Relaxed structures: CoPt2Cu2Al

Hydrostatic pressure was applied to CoPt2Cu2Al. The atoms and the lattice relaxed at each pressure.

CoPt2Cu2Al (Fmm2), at 3 GPa, spin-polarized, relaxed in PBEsol (VASP):
{"group": "Fmm2", "cell": {"a": 4.656, "b": 7.703, "c": 8.788}, "sites": [["Al", "4a", 0, 0, 0.3684], ["Co", "4a", 0, 0, 0.6317], ["Cu", "8b", 0.25, 0.25, 0.2484], ["Pt", "8c", 0, 0.1667, 0.0015]]}

CoPt2Cu2Al (Fmm2), at 6 GPa, spin-polarized, relaxed in PBEsol (VASP):
{"group": "Fmm2", "cell": {"a": 4.625, "b": 7.695, "c": 8.724}, "sites": [["Al", "4a", 0, 0, 0.3671], ["Co", "4a", 0, 0, 0.632], ["Cu", "8b", 0.25, 0.25, 0.2488], ["Pt", "8c", 0, 0.1658, 0.0017]]}

CoPt2Cu2Al (Fmm2), at 12 GPa, spin-polarized, relaxed in PBEsol (VASP):
{"group": "Fmm2", "cell": {"a": 4.576, "b": 7.67, "c": 8.616}, "sites": [["Al", "4a", 0, 0, 0.3651], ["Co", "4a", 0, 0, 0.6325], ["Cu", "8b", 0.25, 0.25, 0.2492], ["Pt", "8c", 0, 0.1646, 0.002]]}
